Relaxed structures: Au3Ag5In4

One point defect at a time was put into Au3Ag5In4: Ag vacancy (next to 9 Ag and 3 In); Ag-on-In antisite (site 2 of 4); In vacancy (site 3 of 4). The perfect cell has 48 atoms. Its lattice was held, and the atoms relaxed.

Au3Ag5In4 (P3m1), relaxed in r2SCAN:
{"group": "P3m1", "cell": {"a": 3.182, "c": 26.833}, "sites": [["Ag", "1a", 0, 0, 0.3375], ["Ag", "1a", 0, 0, 0.8324], ["Ag", "1b", "1/3", "2/3", 0.0828], ["Ag", "1b", "1/3", "2/3", 0.4181], ["Ag", "1c", "2/3", "1/3", 0.2565], ["Au", "1a", 0, 0, 0.4993], ["Au", "1a", 0, 0, 0.6644], ["Au", "1c", "2/3", "1/3", 0.9138], ["In", "1a", 0, 0, 0.17], ["In", "1a", 0, 0, 0.9964], ["In", "1b", "1/3", "2/3", 0.7478], ["In", "1c", "2/3", "1/3", 0.581]]}

Au3Ag5In4 (P3m1), relaxed in PBEsol:
{"group": "P3m1", "cell": {"a": 3.095, "c": 27.204}, "sites": [["Ag", "1a", 0, 0, 0.3365], ["Ag", "1a", 0, 0, 0.833], ["Ag", "1b", "1/3", "2/3", 0.0835], ["Ag", "1b", "1/3", "2/3", 0.4167], ["Ag", "1c", "2/3", "1/3", 0.2559], ["Au", "1a", 0, 0, 0.4979], ["Au", "1a", 0, 0, 0.6648], ["Au", "1c", "2/3", "1/3", 0.9142], ["In", "1a", 0, 0, 0.1702], ["In", "1a", 0, 0, 0.9976], ["In", "1b", "1/3", "2/3", 0.7491], ["In", "1c", "2/3", "1/3", 0.5805]]}

Au3Ag5In4 (P3m1), relaxed in r2SCAN+D3(BJ)-ATM:
{"group": "P3m1", "cell": {"a": 3.135, "c": 27.119}, "sites": [["Ag", "1a", 0, 0, 0.337], ["Ag", "1a", 0, 0, 0.8327], ["Ag", "1b", "1/3", "2/3", 0.0831], ["Ag", "1b", "1/3", "2/3", 0.4175], ["Ag", "1c", "2/3", "1/3", 0.2562], ["Au", "1a", 0, 0, 0.4987], ["Au", "1a", 0, 0, 0.6646], ["Au", "1c", "2/3", "1/3", 0.914], ["In", "1a", 0, 0, 0.17], ["In", "1a", 0, 0, 0.997], ["In", "1b", "1/3", "2/3", 0.7484], ["In", "1c", "2/3", "1/3", 0.5809]]}

A neutral Ag vacancy (next to 9 Ag and 3 In) in Au3Ag5In4 (P3m1), 48-atom cell, relaxed in r2SCAN:
{"group": "P3m1", "cell": {"a": 6.364, "c": 26.833}, "sites": [["Ag", "1b", "1/3", "2/3", 0.0867], ["Ag", "1b", "1/3", "2/3", 0.4125], ["Ag", "1c", "2/3", "1/3", 0.3374], ["Ag", "1c", "2/3", "1/3", 0.8334], ["Ag", "3d", 0.0013, 0.5007, 0.2575], ["Ag", "3d", 0.1558, 0.3115, 0.3347], ["Ag", "3d", 0.167, 0.334, 0.8324], ["Ag", "3d", 0.3288, 0.1644, 0.4175], ["Ag", "3d", 0.3365, 0.1683, 0.0843], ["Au", "1a", 0, 0, 0.9146], ["Au", "1c", "2/3", "1/3", 0.4978], ["Au", "1c", "2/3", "1/3", 0.6649], ["Au", "3d", 0.0041, 0.502, 0.9143], ["Au", "3d", 0.1629, 0.3257, 0.6631], ["Au", "3d", 0.1744, 0.3489, 0.4975], ["In", "1a", 0, 0, 0.5758], ["In", "1b", "1/3", "2/3", 0.7459], ["In", "1c", "2/3", "1/3", 0.1722], ["In", "1c", "2/3", "1/3", 0.996], ["In", "3d", 0.1635, 0.327, 0.174], ["In", "3d", 0.167, 0.334, 0.9981], ["In", "3d", 0.3335, 0.1667, 0.7479], ["In", "3d", 0.5008, 0.0016, 0.5809]]}

A neutral Ag vacancy (next to 9 Ag and 3 In) in Au3Ag5In4 (P3m1), 48-atom cell, relaxed in PBEsol:
{"group": "P3m1", "cell": {"a": 6.19, "c": 27.204}, "sites": [["Ag", "1b", "1/3", "2/3", 0.0869], ["Ag", "1b", "1/3", "2/3", 0.4144], ["Ag", "1c", "2/3", "1/3", 0.3357], ["Ag", "1c", "2/3", "1/3", 0.8335], ["Ag", "3d", 0.1614, 0.3228, 0.3343], ["Ag", "3d", 0.1665, 0.3329, 0.8333], ["Ag", "3d", 0.331, 0.1655, 0.4153], ["Ag", "3d", 0.3342, 0.1671, 0.0847], ["Ag", "3d", 0.5, 0, 0.2562], ["Au", "1a", 0, 0, 0.9149], ["Au", "1c", "2/3", "1/3", 0.4961], ["Au", "1c", "2/3", "1/3", 0.6643], ["Au", "3d", 0.0012, 0.5006, 0.9147], ["Au", "3d", 0.1665, 0.333, 0.6642], ["Au", "3d", 0.1675, 0.3351, 0.4965], ["In", "1a", 0, 0, 0.5793], ["In", "1b", "1/3", "2/3", 0.7489], ["In", "1c", "2/3", "1/3", 0.1714], ["In", "1c", "2/3", "1/3", 0.9977], ["In", "3d", 0.164, 0.328, 0.1737], ["In", "3d", 0.1671, 0.3342, 0.9989], ["In", "3d", 0.3334, 0.1667, 0.7489], ["In", "3d", 0.5002, 0.0004, 0.5795]]}

A neutral Ag vacancy (next to 9 Ag and 3 In) in Au3Ag5In4 (P3m1), 48-atom cell, relaxed in r2SCAN+D3(BJ)-ATM:
{"group": "P3m1", "cell": {"a": 6.27, "c": 27.119}, "sites": [["Ag", "1b", "1/3", "2/3", 0.0868], ["Ag", "1b", "1/3", "2/3", 0.4143], ["Ag", "1c", "2/3", "1/3", 0.3364], ["Ag", "1c", "2/3", "1/3", 0.8332], ["Ag", "3d", 0.1593, 0.3187, 0.3345], ["Ag", "3d", 0.1662, 0.3324, 0.8329], ["Ag", "3d", 0.33, 0.165, 0.4162], ["Ag", "3d", 0.3344, 0.1672, 0.0844], ["Ag", "3d", 0.5001, 0.0002, 0.2567], ["Au", "1a", 0, 0, 0.9149], ["Au", "1c", "2/3", "1/3", 0.4968], ["Au", "1c", "2/3", "1/3", 0.6641], ["Au", "3d", 0.0016, 0.5008, 0.9145], ["Au", "3d", 0.1664, 0.3327, 0.6639], ["Au", "3d", 0.1688, 0.3377, 0.4973], ["In", "1a", 0, 0, 0.5791], ["In", "1b", "1/3", "2/3", 0.7481], ["In", "1c", "2/3", "1/3", 0.1714], ["In", "1c", "2/3", "1/3", 0.9971], ["In", "3d", 0.1637, 0.3273, 0.1738], ["In", "3d", 0.1671, 0.3343, 0.9984], ["In", "3d", 0.3336, 0.1668, 0.7481], ["In", "3d", 0.5004, 0.0007, 0.5799]]}

A neutral Ag-on-In antisite (site 2 of 4) in Au3Ag5In4 (P3m1), 48-atom cell, relaxed in r2SCAN:
{"group": "P3m1", "cell": {"a": 6.364, "c": 26.833}, "sites": [["Ag", "1a", 0, 0, 0.1688], ["Ag", "1a", 0, 0, 0.3369], ["Ag", "1a", 0, 0, 0.8331], ["Ag", "1b", "1/3", "2/3", 0.2562], ["Ag", "1c", "2/3", "1/3", 0.084], ["Ag", "1c", "2/3", "1/3", 0.4178], ["Ag", "3d", 0.1657, 0.3314, 0.0847], ["Ag", "3d", 0.1673, 0.3346, 0.4174], ["Ag", "3d", 0.3264, 0.1632, 0.2551], ["Ag", "3d", 0.5004, 0.0008, 0.8328], ["Ag", "3d", 0.5018, 0.0036, 0.3365], ["Au", "1a", 0, 0, 0.4987], ["Au", "1a", 0, 0, 0.6643], ["Au", "1b", "1/3", "2/3", 0.9142], ["Au", "3d", 0.0005, 0.5002, 0.6641], ["Au", "3d", 0.0007, 0.5004, 0.4988], ["Au", "3d", 0.3338, 0.1669, 0.9145], ["In", "1a", 0, 0, 0.9972], ["In", "1b", "1/3", "2/3", 0.5806], ["In", "1c", "2/3", "1/3", 0.7476], ["In", "3d", 0.0005, 0.5003, 0.9973], ["In", "3d", 0.1667, 0.3334, 0.748], ["In", "3d", 0.3336, 0.1668, 0.5805], ["In", "3d", 0.5, 0.0001, 0.1707]]}

A neutral Ag-on-In antisite (site 2 of 4) in Au3Ag5In4 (P3m1), 48-atom cell, relaxed in PBEsol:
{"group": "P3m1", "cell": {"a": 6.19, "c": 27.204}, "sites": [["Ag", "1a", 0, 0, 0.1692], ["Ag", "1a", 0, 0, 0.3355], ["Ag", "1a", 0, 0, 0.8339], ["Ag", "1b", "1/3", "2/3", 0.2553], ["Ag", "1c", "2/3", "1/3", 0.0846], ["Ag", "1c", "2/3", "1/3", 0.416], ["Ag", "3d", 0.1656, 0.3311, 0.0854], ["Ag", "3d", 0.167, 0.3341, 0.4157], ["Ag", "3d", 0.3279, 0.1639, 0.2543], ["Ag", "3d", 0.5002, 0.0004, 0.8338], ["Ag", "3d", 0.5012, 0.0024, 0.3352], ["Au", "1a", 0, 0, 0.497], ["Au", "1a", 0, 0, 0.6649], ["Au", "1b", "1/3", "2/3", 0.915], ["Au", "3d", 0.0001, 0.5001, 0.6647], ["Au", "3d", 0.0003, 0.5002, 0.4971], ["Au", "3d", 0.3336, 0.1668, 0.9152], ["In", "1a", 0, 0, 0.9987], ["In", "1b", "1/3", "2/3", 0.5801], ["In", "1c", "2/3", "1/3", 0.7492], ["In", "3d", 0.0005, 0.5002, 0.9987], ["In", "3d", 0.1667, 0.3333, 0.7494], ["In", "3d", 0.3332, 0.1666, 0.5801], ["In", "3d", 0.5, 0.0001, 0.1706]]}

A neutral Ag-on-In antisite (site 2 of 4) in Au3Ag5In4 (P3m1), 48-atom cell, relaxed in r2SCAN+D3(BJ)-ATM:
{"group": "P3m1", "cell": {"a": 6.27, "c": 27.119}, "sites": [["Ag", "1a", 0, 0, 0.169], ["Ag", "1a", 0, 0, 0.3362], ["Ag", "1a", 0, 0, 0.8334], ["Ag", "1b", "1/3", "2/3", 0.2557], ["Ag", "1c", "2/3", "1/3", 0.0842], ["Ag", "1c", "2/3", "1/3", 0.4169], ["Ag", "3d", 0.1658, 0.3316, 0.085], ["Ag", "3d", 0.1671, 0.3341, 0.4166], ["Ag", "3d", 0.3276, 0.1638, 0.2547], ["Ag", "3d", 0.5004, 0.0008, 0.8333], ["Ag", "3d", 0.5014, 0.0027, 0.3359], ["Au", "1a", 0, 0, 0.498], ["Au", "1a", 0, 0, 0.6646], ["Au", "1b", "1/3", "2/3", 0.9146], ["Au", "3d", 0.0003, 0.5001, 0.6644], ["Au", "3d", 0.0005, 0.5002, 0.4981], ["Au", "3d", 0.333, 0.1665, 0.9149], ["In", "1a", 0, 0, 0.9981], ["In", "1b", "1/3", "2/3", 0.5805], ["In", "1c", "2/3", "1/3", 0.7483], ["In", "3d", 0.0004, 0.5002, 0.9979], ["In", "3d", 0.1667, 0.3335, 0.7486], ["In", "3d", 0.3334, 0.1667, 0.5804], ["In", "3d", 0.5001, 0.0001, 0.1705]]}

A neutral In vacancy (site 3 of 4) in Au3Ag5In4 (P3m1), 48-atom cell, relaxed in r2SCAN:
{"group": "P3m1", "cell": {"a": 6.364, "c": 26.833}, "sites": [["Ag", "1a", 0, 0, 0.339], ["Ag", "1a", 0, 0, 0.8326], ["Ag", "1b", "1/3", "2/3", 0.2592], ["Ag", "1c", "2/3", "1/3", 0.0832], ["Ag", "1c", "2/3", "1/3", 0.4246], ["Ag", "3d", 0.1653, 0.3306, 0.42], ["Ag", "3d", 0.1659, 0.3317, 0.0827], ["Ag", "3d", 0.332, 0.166, 0.2577], ["Ag", "3d", 0.5035, 0.007, 0.8299], ["Ag", "3d", 0.5037, 0.0074, 0.3399], ["Au", "1a", 0, 0, 0.5019], ["Au", "1a", 0, 0, 0.6622], ["Au", "1b", "1/3", "2/3", 0.9112], ["Au", "3d", 0.0267, 0.5133, 0.6601], ["Au", "3d", 0.0298, 0.5149, 0.5034], ["Au", "3d", 0.3392, 0.1696, 0.9127], ["In", "1a", 0, 0, 0.1704], ["In", "1a", 0, 0, 0.9943], ["In", "1c", "2/3", "1/3", 0.7392], ["In", "3d", 0.0006, 0.5003, 0.1709], ["In", "3d", 0.0015, 0.5007, 0.9959], ["In", "3d", 0.1658, 0.3316, 0.7464], ["In", "3d", 0.3405, 0.1702, 0.5809]]}

A neutral In vacancy (site 3 of 4) in Au3Ag5In4 (P3m1), 48-atom cell, relaxed in PBEsol:
{"group": "P3m1", "cell": {"a": 6.19, "c": 27.204}, "sites": [["Ag", "1a", 0, 0, 0.2577], ["Ag", "1b", "1/3", "2/3", 0.0837], ["Ag", "1b", "1/3", "2/3", 0.4212], ["Ag", "1c", "2/3", "1/3", 0.3381], ["Ag", "1c", "2/3", "1/3", 0.8321], ["Ag", "3d", 0.1679, 0.3357, 0.3386], ["Ag", "3d", 0.1687, 0.3374, 0.8309], ["Ag", "3d", 0.3334, 0.1667, 0.0836], ["Ag", "3d", 0.3349, 0.1675, 0.4189], ["Ag", "3d", 0.5002, 0.0003, 0.2573], ["Au", "1a", 0, 0, 0.9123], ["Au", "1c", "2/3", "1/3", 0.5005], ["Au", "1c", "2/3", "1/3", 0.6629], ["Au", "3d", 0.0016, 0.5008, 0.913], ["Au", "3d", 0.1566, 0.3132, 0.5013], ["Au", "3d", 0.1576, 0.3152, 0.6611], ["In", "1b", "1/3", "2/3", 0.7427], ["In", "1c", "2/3", "1/3", 0.1709], ["In", "1c", "2/3", "1/3", 0.9966], ["In", "3d", 0.0056, 0.5028, 0.5805], ["In", "3d", 0.1664, 0.3327, 0.9969], ["In", "3d", 0.1665, 0.333, 0.171], ["In", "3d", 0.3339, 0.1669, 0.7472]]}

A neutral In vacancy (site 3 of 4) in Au3Ag5In4 (P3m1), 48-atom cell, relaxed in r2SCAN+D3(BJ)-ATM:
{"group": "P3m1", "cell": {"a": 6.27, "c": 27.119}, "sites": [["Ag", "1a", 0, 0, 0.2583], ["Ag", "1b", "1/3", "2/3", 0.0833], ["Ag", "1b", "1/3", "2/3", 0.4227], ["Ag", "1c", "2/3", "1/3", 0.3387], ["Ag", "1c", "2/3", "1/3", 0.832], ["Ag", "3d", 0.1686, 0.3372, 0.3393], ["Ag", "3d", 0.1693, 0.3386, 0.8304], ["Ag", "3d", 0.3339, 0.1669, 0.0831], ["Ag", "3d", 0.3354, 0.1677, 0.4196], ["Ag", "3d", 0.5002, 0.0004, 0.2575], ["Au", "1a", 0, 0, 0.9117], ["Au", "1c", "2/3", "1/3", 0.5015], ["Au", "1c", "2/3", "1/3", 0.6624], ["Au", "3d", 0.0025, 0.5013, 0.9128], ["Au", "3d", 0.1543, 0.3087, 0.5027], ["Au", "3d", 0.1558, 0.3115, 0.6606], ["In", "1b", "1/3", "2/3", 0.7411], ["In", "1c", "2/3", "1/3", 0.1706], ["In", "1c", "2/3", "1/3", 0.9956], ["In", "3d", 0.0065, 0.5032, 0.5809], ["In", "3d", 0.1662, 0.3325, 0.9962], ["In", "3d", 0.1665, 0.333, 0.1708], ["In", "3d", 0.3343, 0.1672, 0.7466]]}
